Gd2AgGe3 (Fmmm)

The starting structure is that of Ca2AgSi3 (Fmmm), with Ca replaced by Gd, and Si replaced by Ge.

Method
VASP relaxed the atoms and the lattice in PBE+U, with PBE PAW potentials (Ge_d, Ag, Gd), a 520 eV cutoff, Gaussian smearing of 0.1 eV, U = 6 eV on Gd f and 3×4×4 k-points along the computed cell's own vectors. The spins are collinear and spin–orbit coupling is left out, so no moment has an orbital part. An atom's moment is the part within a sphere round it, so the atoms' moments needn't add up to the cell's. In a test, a search of spin orders like the one below ended with antiparallel spins for three in four known antiferromagnets, and with parallel ones for seven in eight ferromagnets.

Computing times, on virtual CPUs of a shared Intel Xeon server
Method | k-points | Work | Runs | Total CPU time
PBE+U (VASP) | 3×4×4 | 1 cell of 24 atoms, relaxed | 9 | 51 h
A total includes any relaxation, mostly from another method's geometry, and further runs for band edges, spin states, other properties or references, whose cells and meshes can differ.

A machine-learned potential finds that the relaxed structure, once disturbed, distorts and gains about 18 meV per atom or more. The PBE+U formation energy is against the pure elements, each relaxed by the same method, and has no fitted corrections. In a test on known compounds, such values lay typically 0.05 eV per atom from measured enthalpies, and over 0.18 in one case of ten. It doesn't show whether the crystal is stable against other compounds.

Results
Net spin moment of the 24-atom cell: PBE+U gives 0.00 μB
Formation energy: PBE+U gives −0.550 eV/atom
Volume: PBE+U gives 21.96 Å³ per atom

In PBE+U the state given has antiparallel spins that cancel, and no gap or one of under 0.1 eV. Its spins started with sizes of 7 μB on Gd. The cell was doubled to hold this order. The crystal was first relaxed from a start with parallel spins, and two other patterns of signs were then tried at that geometry. The lower lay 8 meV per atom of Gd below the first state, so it was relaxed in its turn and is the one given. The first had parallel spins, with a net moment of 57.39 μB for this cell. So small a difference leaves the true order open. The relaxation kept the symmetry of the atoms and their starting spins. Any distortions of under 0.02 Å were then averaged out.

Structure
The crystal is orthorhombic (Fmmm). Its 24-atom cell in extended XYZ format, in Å:
24
Lattice="0 8.1666 0 -4.329 0 7.4526 4.329 0 7.4526" pbc="T T T"
Ge 2.176 4.083 8.686
Ge 2.176 4.083 6.22
Ge -2.176 4.083 6.22
Ge -2.176 4.083 8.686
Ge 0 4.083 9.925
Ge 0 4.083 4.981
Ge -2.153 0 8.686
Ge -2.153 0 6.22
Ge 2.153 0 6.22
Ge 2.153 0 8.686
Ge 0 0 2.472
Ge 0 0 12.433
Ag 0 4.083 2.472
Ag 0 4.083 12.433
Ag 0 0 9.925
Ag 0 0 4.98
Gd 2.164 6.125 3.726
Gd 0 6.194 0
Gd 2.164 2.042 3.726
Gd 0 1.973 0
Gd -2.164 2.042 3.726
Gd 0 2.111 7.453
Gd -2.164 6.125 3.726
Gd 0 6.056 7.453

Spin moments in μB, in the same order of atoms:
PBE+U: 0.00 0.00 0.00 0.00 0.00 0.00 0.00 0.00 0.00 0.00 0.00 0.00 0.00 0.00 0.00 0.00 6.94 −6.93 −6.94 6.93 −6.94 6.93 6.94 −6.93